Relaxed structures: Sn2GeSi

In Sn2GeSi, one Si atom in 8 (next to 1 Ge and 3 Sn) was replaced by B, P or Ga. All runs used one cell of 32 atoms, in which the atoms and the lattice relaxed.

Sn2GeSi (P3m1), relaxed in LDA (CP2K):
{"group": "P3m1", "cell": {"a": 4.199, "c": 13.878}, "sites": [["Ge", "1b", "1/3", "2/3", 0.3548], ["Ge", "1c", "2/3", "1/3", 0.6532], ["Si", "1a", 0, 0, 0.6036], ["Si", "1c", "2/3", "1/3", 0.827], ["Sn", "1a", 0, 0, 0.0864], ["Sn", "1a", 0, 0, 0.4194], ["Sn", "1a", 0, 0, 0.8879], ["Sn", "1b", "1/3", "2/3", 0.1676]]}

B substituting for Si (next to 1 Ge and 3 Sn) in Sn2GeSi (P3m1), 1 in 8, relaxed in r2SCAN (our DFT code):
{"group": "P3m1", "cell": {"a": 8.432, "c": 14.142}, "sites": [["B", "1a", 0, 0, 0.177], ["Ge", "1a", 0, 0, 0.3294], ["Ge", "1b", "1/3", "2/3", 0.6449], ["Ge", "3d", 0.0004, 0.5002, 0.3446], ["Ge", "3d", 0.3326, 0.1663, 0.6441], ["Si", "1c", "2/3", "1/3", 0.3951], ["Si", "3d", 0.0039, 0.5019, 0.1723], ["Si", "3d", 0.1649, 0.3298, 0.3924], ["Sn", "1b", "1/3", "2/3", 0.8327], ["Sn", "1c", "2/3", "1/3", 0.1154], ["Sn", "1c", "2/3", "1/3", 0.5784], ["Sn", "1c", "2/3", "1/3", 0.9164], ["Sn", "3d", 0.1517, 0.3033, 0.1223], ["Sn", "3d", 0.1656, 0.3312, 0.9222], ["Sn", "3d", 0.1664, 0.3327, 0.5764], ["Sn", "3d", 0.3303, 0.1651, 0.8292]]}

B substituting for Si (next to 1 Ge and 3 Sn) in Sn2GeSi (P3m1), 1 in 8, relaxed in PBEsol (our DFT code):
{"group": "P3m1", "cell": {"a": 8.398, "c": 14.095}, "sites": [["B", "1a", 0, 0, 0.177], ["Ge", "1a", 0, 0, 0.3291], ["Ge", "1b", "1/3", "2/3", 0.6446], ["Ge", "3d", 0.0005, 0.5002, 0.3449], ["Ge", "3d", 0.3326, 0.1663, 0.6439], ["Si", "1c", "2/3", "1/3", 0.3942], ["Si", "3d", 0.0044, 0.5022, 0.1722], ["Si", "3d", 0.1647, 0.3295, 0.3916], ["Sn", "1b", "1/3", "2/3", 0.8326], ["Sn", "1c", "2/3", "1/3", 0.1161], ["Sn", "1c", "2/3", "1/3", 0.5776], ["Sn", "1c", "2/3", "1/3", 0.9171], ["Sn", "3d", 0.1511, 0.3022, 0.1232], ["Sn", "3d", 0.1657, 0.3313, 0.9233], ["Sn", "3d", 0.1663, 0.3326, 0.5756], ["Sn", "3d", 0.3299, 0.1649, 0.8291]]}

B substituting for Si (next to 1 Ge and 3 Sn) in Sn2GeSi (P3m1), 1 in 8, relaxed in LDA (CP2K):
{"group": "P3m1", "cell": {"a": 8.289, "c": 13.856}, "sites": [["B", "1a", 0, 0, 0.1755], ["Ge", "1a", 0, 0, 0.3286], ["Ge", "1b", "1/3", "2/3", 0.6456], ["Ge", "3d", 0.0006, 0.5003, 0.3447], ["Ge", "3d", 0.3327, 0.1663, 0.6447], ["Si", "1c", "2/3", "1/3", 0.3952], ["Si", "3d", 0.0043, 0.5022, 0.1711], ["Si", "3d", 0.1646, 0.3293, 0.3927], ["Sn", "1b", "1/3", "2/3", 0.8343], ["Sn", "1c", "2/3", "1/3", 0.1147], ["Sn", "1c", "2/3", "1/3", 0.579], ["Sn", "1c", "2/3", "1/3", 0.916], ["Sn", "3d", 0.1514, 0.3028, 0.1211], ["Sn", "3d", 0.1655, 0.3311, 0.9215], ["Sn", "3d", 0.1663, 0.3326, 0.5772], ["Sn", "3d", 0.3306, 0.1653, 0.8306]]}

P substituting for Si (next to 1 Ge and 3 Sn) in Sn2GeSi (P3m1), 1 in 8, relaxed in r2SCAN (our DFT code):
{"group": "P3m1", "cell": {"a": 8.581, "c": 14.057}, "sites": [["Ge", "1a", 0, 0, 0.3474], ["Ge", "1b", "1/3", "2/3", 0.6431], ["Ge", "3d", 0.0002, 0.5001, 0.3485], ["Ge", "3d", 0.3322, 0.1661, 0.6433], ["P", "1a", 0, 0, 0.1747], ["Si", "1c", "2/3", "1/3", 0.3963], ["Si", "3d", 0.1666, 0.3332, 0.3923], ["Si", "3d", 0.5015, 0.0029, 0.176], ["Sn", "1b", "1/3", "2/3", 0.8329], ["Sn", "1c", "2/3", "1/3", 0.1122], ["Sn", "1c", "2/3", "1/3", 0.581], ["Sn", "1c", "2/3", "1/3", 0.9123], ["Sn", "3d", 0.1658, 0.3316, 0.915], ["Sn", "3d", 0.1663, 0.3326, 0.578], ["Sn", "3d", 0.1686, 0.3372, 0.1159], ["Sn", "3d", 0.3326, 0.1663, 0.831]]}

P substituting for Si (next to 1 Ge and 3 Sn) in Sn2GeSi (P3m1), 1 in 8, relaxed in PBEsol (our DFT code):
{"group": "P3m1", "cell": {"a": 8.544, "c": 14.01}, "sites": [["Ge", "1a", 0, 0, 0.3475], ["Ge", "1b", "1/3", "2/3", 0.6417], ["Ge", "3d", 0.3318, 0.1659, 0.6425], ["Ge", "3d", 0.5002, 0.0005, 0.3496], ["P", "1a", 0, 0, 0.1749], ["Si", "1c", "2/3", "1/3", 0.3954], ["Si", "3d", 0.1665, 0.333, 0.3903], ["Si", "3d", 0.502, 0.004, 0.177], ["Sn", "1b", "1/3", "2/3", 0.8315], ["Sn", "1c", "2/3", "1/3", 0.1128], ["Sn", "1c", "2/3", "1/3", 0.5802], ["Sn", "1c", "2/3", "1/3", 0.9131], ["Sn", "3d", 0.1661, 0.3322, 0.9173], ["Sn", "3d", 0.1662, 0.3323, 0.576], ["Sn", "3d", 0.1686, 0.3372, 0.1182], ["Sn", "3d", 0.3314, 0.1657, 0.8301]]}

P substituting for Si (next to 1 Ge and 3 Sn) in Sn2GeSi (P3m1), 1 in 8, relaxed in LDA (CP2K):
{"group": "P3m1", "cell": {"a": 8.425, "c": 13.781}, "sites": [["Ge", "1a", 0, 0, 0.3473], ["Ge", "1b", "1/3", "2/3", 0.6432], ["Ge", "3d", 0.0001, 0.5001, 0.3486], ["Ge", "3d", 0.3322, 0.1661, 0.6441], ["P", "1a", 0, 0, 0.1732], ["Si", "1c", "2/3", "1/3", 0.3967], ["Si", "3d", 0.1666, 0.3331, 0.3926], ["Si", "3d", 0.5015, 0.003, 0.1751], ["Sn", "1b", "1/3", "2/3", 0.8338], ["Sn", "1c", "2/3", "1/3", 0.1111], ["Sn", "1c", "2/3", "1/3", 0.5817], ["Sn", "1c", "2/3", "1/3", 0.9118], ["Sn", "3d", 0.166, 0.332, 0.9144], ["Sn", "3d", 0.1661, 0.3323, 0.5786], ["Sn", "3d", 0.1689, 0.3378, 0.1146], ["Sn", "3d", 0.3325, 0.1663, 0.8325]]}

Ga substituting for Si (next to 1 Ge and 3 Sn) in Sn2GeSi (P3m1), 1 in 8, relaxed in r2SCAN (our DFT code):
{"group": "P3m1", "cell": {"a": 8.528, "c": 14.239}, "sites": [["Ga", "1a", 0, 0, 0.1755], ["Ge", "1a", 0, 0, 0.3478], ["Ge", "1b", "1/3", "2/3", 0.6441], ["Ge", "3d", 0.001, 0.5005, 0.3454], ["Ge", "3d", 0.3335, 0.1667, 0.6445], ["Si", "1c", "2/3", "1/3", 0.3948], ["Si", "3d", 0.0036, 0.5018, 0.1729], ["Si", "3d", 0.166, 0.3321, 0.3968], ["Sn", "1b", "1/3", "2/3", 0.8275], ["Sn", "1c", "2/3", "1/3", 0.1156], ["Sn", "1c", "2/3", "1/3", 0.5784], ["Sn", "1c", "2/3", "1/3", 0.9167], ["Sn", "3d", 0.1655, 0.3311, 0.1142], ["Sn", "3d", 0.1671, 0.3341, 0.5793], ["Sn", "3d", 0.1682, 0.3363, 0.9167], ["Sn", "3d", 0.3324, 0.1662, 0.83]]}

Ga substituting for Si (next to 1 Ge and 3 Sn) in Sn2GeSi (P3m1), 1 in 8, relaxed in PBEsol (our DFT code):
{"group": "P3m1", "cell": {"a": 8.498, "c": 14.192}, "sites": [["Ga", "1a", 0, 0, 0.1759], ["Ge", "1a", 0, 0, 0.3484], ["Ge", "1b", "1/3", "2/3", 0.6439], ["Ge", "3d", 0.001, 0.5005, 0.3456], ["Ge", "3d", 0.3335, 0.1668, 0.6443], ["Si", "1c", "2/3", "1/3", 0.3942], ["Si", "3d", 0.0038, 0.5019, 0.1728], ["Si", "3d", 0.1661, 0.3322, 0.3963], ["Sn", "1b", "1/3", "2/3", 0.8274], ["Sn", "1c", "2/3", "1/3", 0.1161], ["Sn", "1c", "2/3", "1/3", 0.5778], ["Sn", "1c", "2/3", "1/3", 0.9174], ["Sn", "3d", 0.1653, 0.3307, 0.1145], ["Sn", "3d", 0.1671, 0.3341, 0.5788], ["Sn", "3d", 0.1682, 0.3364, 0.9173], ["Sn", "3d", 0.3325, 0.1662, 0.8301]]}

Ga substituting for Si (next to 1 Ge and 3 Sn) in Sn2GeSi (P3m1), 1 in 8, relaxed in LDA (CP2K):
{"group": "P3m1", "cell": {"a": 8.384, "c": 13.955}, "sites": [["Ga", "1a", 0, 0, 0.1747], ["Ge", "1a", 0, 0, 0.3479], ["Ge", "1b", "1/3", "2/3", 0.6451], ["Ge", "3d", 0.001, 0.5005, 0.3455], ["Ge", "3d", 0.3335, 0.1667, 0.6451], ["Si", "1c", "2/3", "1/3", 0.395], ["Si", "3d", 0.0038, 0.5019, 0.1717], ["Si", "3d", 0.1661, 0.3321, 0.3971], ["Sn", "1b", "1/3", "2/3", 0.8292], ["Sn", "1c", "2/3", "1/3", 0.1145], ["Sn", "1c", "2/3", "1/3", 0.579], ["Sn", "1c", "2/3", "1/3", 0.916], ["Sn", "3d", 0.1653, 0.3307, 0.1129], ["Sn", "3d", 0.1672, 0.3344, 0.5801], ["Sn", "3d", 0.168, 0.336, 0.9159], ["Sn", "3d", 0.3326, 0.1663, 0.8314]]}
